Relaxed structures: LuFe2

In LuFe2, one Fe atom in 16 was replaced by Cu or Zn. All runs used one cell of 24 atoms, in which the atoms and the lattice relaxed.

Cu substituting for Fe in LuFe2 (Fd-3m), 1 in 16, spin-polarized, relaxed in PBEsol (VASP):
{"group": "R-3m", "cell": {"a": 9.911, "c": 12.27}, "sites": [["Cu", "3a", 0, 0, 0], ["Fe", "9e", 0, 0.5, 0], ["Fe", "18g", 0, 0.2506, 0.5], ["Fe", "18h", 0.0836, 0.1671, 0.1705], ["Lu", "6c", 0, 0, 0.3761], ["Lu", "18h", 0.0003, 0.5002, 0.6249]]}

Zn substituting for Fe in LuFe2 (Fd-3m), 1 in 16, spin-polarized, relaxed in PBEsol (VASP):
{"group": "R-3m", "cell": {"a": 9.94, "c": 12.27}, "sites": [["Fe", "9e", 0, 0.5, 0], ["Fe", "18g", 0, 0.2505, 0.5], ["Fe", "18h", 0.084, 0.168, 0.1709], ["Lu", "6c", 0, 0, 0.3763], ["Lu", "18h", 0.0019, 0.5009, 0.3753], ["Zn", "3a", 0, 0, 0]]}
